Crystal record: YGaO3 (C2/m)

This crystal was derived from LuGaO3 (C2/m; itself made from Ga2O3 by substitution) by replacing Lu by Y.

How was it computed?
The geometry is from PBEsol (420 eV cutoff) under symmetry constraints. Single-point runs followed with r2SCAN. Values from the machine-learned potential MACE-MPA-0 follow a separate relaxation.

Computing times, on virtual CPUs of a shared Intel Xeon (Granite Rapids) server
Method | k-points | One run
PBEsol | 8×4×8 | 79 s on 1 CPU
r2SCAN | 8×4×8 | 55 s on 1 CPU
MACE-MPA-0 | n/a | under 1 s on 1 CPU
One run is the wall time to compute the 10-atom cell from scratch, at fixed geometry with those k-points, plus any analysis of its bands, orbitals and charges, which differs between methods.

What does the calculation predict?
Band gap (eV): PBEsol gives 2.87, r2SCAN gives 3.57
Formation energy (eV/atom): PBEsol gives −2.767, MACE-MPA-0 gives −2.866
Volume per atom (Å³): PBEsol gives 13.39, MACE-MPA-0 gives 13.92
Bulk modulus (GPa): MACE-MPA-0 gives 126
Harmonic-mean electron mass (m_e): PBEsol gives 0.388, r2SCAN gives 0.409
Harmonic-mean hole mass (m_e): PBEsol gives 2.44, r2SCAN gives 2.47

In PBEsol the gap is indirect; the valence edge is mainly O p.

What is known of its stability?
At 0 K, MACE-MPA-0 finds no imaginary vibration in a supercell of 20 atoms.

Where are the atoms?
Monoclinic, C2/m (No. 12), with a = 13.250 Å, b = 3.355 Å, c = 6.110 Å, β = 99.6°
O 4i (0.4752, 0, 0.254), 4i (0.1747, 0, 0.578), 4i (0.1505, 0, 0.091)
Ga 4i (0.0936, 0, 0.798)
Y 4i (0.6477, 0, 0.319)

Y has 6 O at 2.18 to 2.33 Å; Ga has 4 O at 1.82 to 1.91 Å.